Relaxed structures: WSSe

Sheets with different numbers of (0001) layers were taken from layered WSSe, stacked as in the bulk. Indices refer to the conventional cell of the ordered crystal (P-3m1). Each sheet stands free in vacuum, and its atoms and in-plane lattice relaxed.

WSSe (P-3m1), relaxed in PBE+D3(BJ) (GPAW):
{"group": "P-3m1", "cell": {"a": 3.214, "c": 24.905}, "sites": [["S", "2d", "1/3", "2/3", 0.3082], ["S", "2d", "1/3", "2/3", 0.9417], ["Se", "2d", "1/3", "2/3", 0.4391], ["Se", "2d", "1/3", "2/3", 0.8108], ["W", "2d", "1/3", "2/3", 0.1202], ["W", "2d", "1/3", "2/3", 0.6299]]}

A sheet of WSSe (P-3m1), 2 layers, relaxed in PBE+D3(BJ) (GPAW):
6
Lattice="3.2165 0 0 -1.6082 2.7855 0 0 0 22.4908" pbc="T T F"
S 0 1.857 6.489
W 1.608 0.929 8.034
Se 0 1.857 9.753
S 1.608 0.929 12.736
W 0 1.857 14.28
Se 1.608 0.929 15.999

A sheet of WSSe (P-3m1), 3 layers, relaxed in PBE+D3(BJ) (GPAW):
9
Lattice="3.2152 0 0 -1.6076 2.7845 0 0 0 28.7886" pbc="T T F"
S 0 1.856 6.483
W 1.608 0.928 8.029
Se 0 1.856 9.748
S 1.608 0.928 12.727
W 0 1.856 14.271
Se 1.608 0.928 15.989
Se 0 1.856 19.041
W 1.608 0.928 20.76
S 0 1.856 22.306

A sheet of WSSe (P-3m1), 5 layers, relaxed in PBE+D3(BJ) (GPAW):
15
Lattice="3.2147 0 0 -1.6073 2.784 0 0 0 41.1899" pbc="T T F"
S 0 1.856 6.476
W 1.607 0.928 8.021
Se 0 1.856 9.741
S 1.607 0.928 12.72
W 0 1.856 14.263
Se 1.607 0.928 15.982
Se 0 1.856 19.028
W 1.607 0.928 20.747
S 0 1.856 22.29
Se 1.607 0.928 25.265
W 0 1.856 26.984
S 1.607 0.928 28.526
S 0 1.856 31.447
W 1.607 0.928 32.991
Se 0 1.856 34.711
